Relaxed structures: ReNiSb

In ReNiSb, every Sb atom was replaced by P, Ge, As or Bi. Each began in the structure of ReNiSb, and the atoms and the lattice relaxed within its symmetry.

ReNiAs (F-43m), held on the lattice of ReNiSb, spin-polarized, relaxed in PBEsol (VASP):
{"group": "F-43m", "cell": {"a": 5.823}, "sites": [["As", "4a", 0, 0, 0], ["Ni", "4c", 0.25, 0.25, 0.25], ["Re", "4b", 0, 0, 0.5]]}
